Computed properties of La6Sn3N2 (I4/mmm)

La6Sn3N2 was built from La6Sn3O2 (I4/mmm) by replacing O by N.

Structure relaxed by r2SCAN in the program VASP. Relaxed separately: PBEsol (VASP) and the machine-learned potential MACE-MPA-0.

Computing times, on virtual CPUs of a shared Intel Xeon server
Method | k-points | One run
r2SCAN (VASP) | 6×6×6 | 3.4 min on 16 CPUs
PBEsol (VASP) | 6×6×6 | 3.2 min on 8 CPUs
HSE06 (VASP) | 6×6×6 | 45 min on 16 CPUs
MACE-MPA-0 | n/a | under 1 s on 1 CPU
One run is the wall time to compute the 11-atom cell from scratch, at fixed geometry with those k-points, plus any analysis of its bands, orbitals and charges, which differs between methods. HSE06 (VASP) takes its exact exchange from every second k-point along each axis.

Method | Formation energy (eV/atom) | Volume per atom (Å³) | Bulk modulus (GPa)
r2SCAN | −1.192 | 29.93 | n/a
PBEsol | −1.028 | 28.68 | n/a
MACE-MPA-0 | −1.010 | 29.61 | 45

It has no band gap in r2SCAN. It has none in HSE06 either.

At 0 K, MACE-MPA-0 finds it unstable, with imaginary vibration in a supercell of 44 atoms (down to 38i cm⁻¹).

data_La6Sn3N2
_symmetry_space_group_name_H-M 'I4/mmm'
_symmetry_Int_Tables_number 139
_cell_length_a 4.993
_cell_length_b 4.993
_cell_length_c 26.417
_cell_angle_alpha 90
_cell_angle_beta 90
_cell_angle_gamma 90
loop_
_atom_site_label
_atom_site_fract_x
_atom_site_fract_y
_atom_site_fract_z
N1 0 0 0.3939
Sn1 0 0 0
Sn2 0 0 0.1753
La1 0 0 0.3054
La2 0 0.5 0.0852